Relaxed structures: NaLiNb2O6

Shear strain was applied to NaLiNb2O6 between [0001] and [1-100]. The strain is the decrease of the right angle between them, in hundredths of a radian. Indices refer to the conventional cell of the ordered crystal (R3). Only the atoms relaxed in the strained cells.

NaLiNb2O6 (R3), +0.75% shear strain between [0001] and [1-100], relaxed in PBE (VASP):
10
Lattice="-4.674 -1.5744 2.6967 -4.6565 3.0963 0 -4.674 -1.5744 -2.6967" pbc="T T T"
Nb -4.689 -1.566 -2.695
O -8.44 0.364 -1.518
O -6.076 -1.295 -1.075
O -6.063 1.535 -0.554
Li -9.961 -0.02 -0.003
Nb -6.967 -0.02 -0.003
Na -3.312 -0.011 0
O -8.451 -1.552 0.414
O -8.446 1.082 1.101
O -6.08 -0.33 1.637

NaLiNb2O6 (R3), +1.5% shear strain between [0001] and [1-100], relaxed in PBE (VASP):
10
Lattice="-4.6799 -1.5919 2.6967 -4.6448 3.0788 0 -4.6799 -1.5919 -2.6967" pbc="T T T"
Nb -4.695 -1.575 -2.693
O -8.434 0.33 -1.517
O -6.08 -1.325 -1.074
O -6.052 1.504 -0.55
Li -9.959 -0.042 -0.005
Nb -6.967 -0.04 -0.007
Na -3.312 -0.021 -0.001
O -8.457 -1.588 0.413
O -8.446 1.048 1.098
O -6.087 -0.36 1.639

NaLiNb2O6 (R3), +2.25% shear strain between [0001] and [1-100], relaxed in PBE (VASP):
10
Lattice="-4.6857 -1.6094 2.6967 -4.6331 3.0613 0 -4.6857 -1.6094 -2.6967" pbc="T T T"
O -8.429 0.296 -1.516
O -6.083 -1.355 -1.072
O -6.042 1.474 -0.547
Nb -9.387 -3.194 0.004
Li -9.957 -0.066 -0.006
Nb -6.967 -0.06 -0.01
Na -3.312 -0.032 -0.001
O -8.464 -1.625 0.412
O -8.445 1.015 1.095
O -6.094 -0.39 1.642
